Crystal record: Cu3NiAl4 (R3)

Cu3NiAl4 was modelled from Pt3NiAl4 (R3; itself made from PtAl by substitution) by replacing Pt by Cu. Relaxed with PBEsol (VASP) in place of PBEsol (GPAW), this cell has proportions that differ by 6%, so its geometry is uncertain.

Method
GPAW relaxed the cell in PBEsol, with GPAW's PBE PAW data sets, plane waves to 650 eV, Gaussian smearing of 0.1 eV. A copy was also relaxed with the machine-learned potential PET-OMat-S and PBE (VASP).

Computing times, on virtual CPUs of a shared server
Method | k-points | One run
PBEsol (GPAW) | 8×8×8 | 4.1 min on 2 CPUs
PBE (VASP) | 8×8×8 | not given
r2SCAN+rVV10 (VASP) | 8×8×8 | not given
PET-OMat-S | n/a | under 1 s on 1 CPU
One run is the wall time to compute the 8-atom cell from scratch, at fixed geometry with those k-points, plus any analysis of its bands, orbitals and charges, which differs between methods.

The density of states is a broadened average over interpolated bands, and can be 20% or more from the value at the Fermi level itself. The properties listed below are for a state with no moment on Ni.

Properties
Formation energy (eV/atom): PBEsol gives −0.293, PET-OMat-S gives −0.298, PBE gives −0.288
Volume per atom (Å³): PBEsol gives 12.93, PET-OMat-S gives 13.21, PBE gives 13.39
Bulk modulus (GPa): PET-OMat-S gives 124
Density of states at E_F (states/eV per atom): PBEsol gives 0.25, PBE gives 0.26

It has no band gap in PBEsol. The force field EAM disagrees on the volume per atom, giving 14.64 Å³.

Stability
At 0 K, PET-OMat-S finds no imaginary vibration in a supercell of 64 atoms.

Structure
The crystal is trigonal (R3). Its primitive cell in POSCAR format:
Cu3NiAl4
1.0
1.9287 3.3406 2.6753
-3.8574 0 2.6753
1.9287 -3.3406 2.6753
Al Ni Cu
4 1 3
Direct
0.351 0.8474 0.156
0.6492 0.6492 0.6492
0.156 0.351 0.8474
0.8474 0.156 0.351
0.3489 0.3489 0.3489
0.6456 0.1517 0.8501
0.8501 0.6456 0.1517
0.1517 0.8501 0.6456